Computed properties of BaGaBO4 (Pnma)

This crystal was modelled from PbGaBO4 (Pnma) by replacing Pb by Ba.

How was it computed?
Structure relaxed by r2SCAN in the program VASP. Also run on that structure: G0W0@r2SCAN (VASP). Relaxed separately: PBEsol (VASP).

Computing times, on virtual CPUs of a shared Intel Xeon server
Method | k-points | One run
r2SCAN (VASP) | 4×3×3 | 5.3 min on 8 CPUs
PBEsol (VASP) | 4×3×3 | 4.7 min on 4 CPUs
revTPSS (VASP) | 4×3×3 | 11 min on 4 CPUs
TASK (VASP) | 4×3×3 | 10 min on 4 CPUs
B3LYP (VASP) | 2×2×2 | 11 min on 16 CPUs
HSE06 (VASP) | 2×2×2 | 11 min on 16 CPUs
G0W0@r2SCAN (VASP) | 2×2×1 | 9.4 min on 16 CPUs
evGW0@PBEsol (VASP) | 2×2×1 | 27 min on 16 CPUs
G0W0+BSE (VASP) | 4×3×3 | 67 min on 16 CPUs
One run is the wall time to compute the 28-atom cell from scratch, at fixed geometry with those k-points, plus any analysis of its bands, orbitals and charges, which differs between methods. The time of a method with +BSE in its name includes its semilocal bands and screening, but not the run whose gap it borrows.

A machine-learned potential finds that this structure, once disturbed, distorts and gains at least 27 meV per atom. The G0W0@r2SCAN gap is rough, as its basis and k-mesh aren't fully converged.

Where are the atoms?
data_BaGaBO4
_symmetry_space_group_name_H-M 'Pnma'
_symmetry_Int_Tables_number 62
_cell_length_a 6.495
_cell_length_b 6.027
_cell_length_c 8.923
_cell_angle_alpha 90
_cell_angle_beta 90
_cell_angle_gamma 90
loop_
_atom_site_label
_atom_site_fract_x
_atom_site_fract_y
_atom_site_fract_z
B1 0.264 0.25 0.2569
O1 0.2073 0.25 0.1051
O2 0.0941 0.75 0.1
O3 0.2923 0.0504 0.3299
Ga1 0 0 0
Ba1 0.0152 0.25 0.6289

What does the calculation predict?
Method | Band gap (eV) | Formation energy (eV/atom) | Volume per atom (Å³) | Harmonic-mean electron mass (m_e)
r2SCAN | 4.39 | −2.672 | 12.47 | 0.446
G0W0@r2SCAN | 5.75 | n/a | n/a | n/a
PBEsol | 3.75 | −2.522 | 12.35 | 0.426

In r2SCAN the gap is direct; the valence edge is mainly O p. The self-consistent evGW0@PBEsol in the program VASP gives a band gap of 5.82 eV. Excitons were added by the Bethe-Salpeter equation (G0W0+BSE, in VASP), on PBEsol bands moved rigidly to the gap of G0W0@r2SCAN. The equation's k-mesh and limited bands can put its refractive index 5% off, or 10% near the absorption edge. Too narrow a borrowed gap puts the excitons too low by as much, and an index too high. In G0W0+BSE, the mean refractive index at 589 nm is 1.90.

What is known of its stability?
At 0 K, the machine-learned potential MACE-MPA-0 finds it unstable, with imaginary vibration at the zone centre (down to 118i cm⁻¹).